AlGaBi2O8 (Immm)

AlGaBi2O8 was modelled from GaBiO4 (Cmmm) by replacing 50% of the Ga by Al in an ordered pattern.

We optimised the atoms and lattice with plane-wave r2SCAN in VASP, keeping the symmetry. For comparison we relaxed it with the hybrid HSE06 (VASP) and PBEsol (VASP).

Computing times, on virtual CPUs of a shared Intel Xeon server
Method | k-points | One run
r2SCAN (VASP) | 5×5×5 | 4.7 min on 1 CPU
PBEsol (VASP) | 5×5×5 | 2 min on 1 CPU
r2SCAN+rVV10 (VASP) | 5×5×5 | 3.6 min on 2 CPUs
SCAN0 (VASP) | 3×3×3 | 5.5 min on 12 CPUs
HSE06 (VASP) | 3×3×3 | 5.6 min on 16 CPUs
One run is the wall time to compute the 12-atom cell from scratch, at fixed geometry with those k-points, plus any analysis of its bands, orbitals and charges, which differs between methods. Semilocal runs correct the energies, forces and stresses of HSE06 (VASP) for a coarse k-mesh, and a single run's time leaves them out.

Spin-orbit coupling is left out of the properties listed below, though the crystal holds Bi. The HSE06 k-mesh is coarse, which can put its gap about 0.1 eV off.

data_AlGaBi2O8
_symmetry_space_group_name_H-M 'Immm'
_symmetry_Int_Tables_number 71
_cell_length_a 6.393
_cell_length_b 6.513
_cell_length_c 6.627
_cell_angle_alpha 90
_cell_angle_beta 90
_cell_angle_gamma 90
loop_
_atom_site_label
_atom_site_fract_x
_atom_site_fract_y
_atom_site_fract_z
O1 0.258 0.318 0
O2 0 0 0.2099
O3 0.5 0 0.2076
Al1 0 0 0.5
Ga1 0 0.5 0
Bi1 0.2499 0 0

Al has 6 O at 1.92 to 1.95 Å; Ga has 6 O at 1.94 to 2.03 Å; Bi has 6 O at 2.07 to 2.12 Å.

Property | r2SCAN | HSE06 | PBEsol
Band gap (eV) | 0.10 | 1.36 | 0.00
Formation energy (eV/atom) | −1.628 | −1.455 | −1.538
Volume per atom (Å³) | 11.50 | 11.35 | 11.57
Bulk modulus (GPa) | 186 | n/a | 175
Harmonic-mean electron mass (m_e) | n/a | 0.178 | n/a
Harmonic-mean hole mass (m_e) | n/a | 1.36 | n/a

The r2SCAN gap is so narrow that the bands may be crossed or inverted. SCAN0 typically makes a semiconductor's gap 0.7 eV too wide. The hybrid SCAN0 in the program VASP disagrees on the band gap, giving 2.07 eV.

At 0 K, PBEsol finds no imaginary vibration at the zone centre.